Relaxed structures: PtSeTe

One point defect at a time was put into PtSeTe: Se vacancy; Pt-on-Te antisite; Se-on-Pt antisite. The perfect cell has 27 atoms. Its lattice was held, and the atoms relaxed.

A neutral Se vacancy in PtSeTe (P3m1), 27-atom cell, relaxed in rev-vdW-DF2 (VASP):
{"group": "R3m", "cell": {"a": 11.82, "c": 15.142}, "sites": [["Pt", "9b", 0.2182, 0.4364, 0.0005], ["Pt", "9b", 0.2212, 0.1106, 0.9954], ["Pt", "9b", 0.2215, 0.4431, 0.3286], ["Se", "3a", 0, 0, 0.5774], ["Se", "3a", 0, 0, 0.91], ["Se", "18c", 0.004, 0.3343, 0.9149], ["Te", "9b", 0.1011, 0.2022, 0.0961], ["Te", "9b", 0.1085, 0.217, 0.4187], ["Te", "9b", 0.1107, 0.2215, 0.7534]]}

A neutral Pt-on-Te antisite in PtSeTe (P3m1), 27-atom cell, relaxed in rev-vdW-DF2 (VASP):
{"group": "R3m", "cell": {"a": 11.82, "c": 15.142}, "sites": [["Pt", "3a", 0, 0, 0.2314], ["Pt", "9b", 0.1065, 0.213, 0.1161], ["Pt", "9b", 0.1095, 0.5547, 0.4413], ["Pt", "9b", 0.1102, 0.2205, 0.4376], ["Se", "9b", 0.1945, 0.0972, 0.3416], ["Se", "9b", 0.2134, 0.1067, 0.0336], ["Se", "9b", 0.2221, 0.4443, 0.3573], ["Te", "3a", 0, 0, 0.5304], ["Te", "3a", 0, 0, 0.8655], ["Te", "18c", 0.0028, 0.334, 0.1984]]}

A neutral Se-on-Pt antisite in PtSeTe (P3m1), 27-atom cell, relaxed in rev-vdW-DF2 (VASP):
{"group": "R3m", "cell": {"a": 11.82, "c": 15.142}, "sites": [["Pt", "3a", 0, 0, 0.2213], ["Pt", "3a", 0, 0, 0.5552], ["Pt", "18c", 0.0014, 0.3369, 0.8867], ["Se", "3a", 0, 0, 0.8772], ["Se", "9b", 0.0812, 0.5406, 0.4577], ["Se", "9b", 0.1099, 0.2199, 0.4695], ["Se", "9b", 0.1106, 0.5553, 0.8046], ["Te", "9b", 0.2195, 0.439, 0.648], ["Te", "9b", 0.2209, 0.1105, 0.3144], ["Te", "9b", 0.222, 0.111, 0.6479]]}
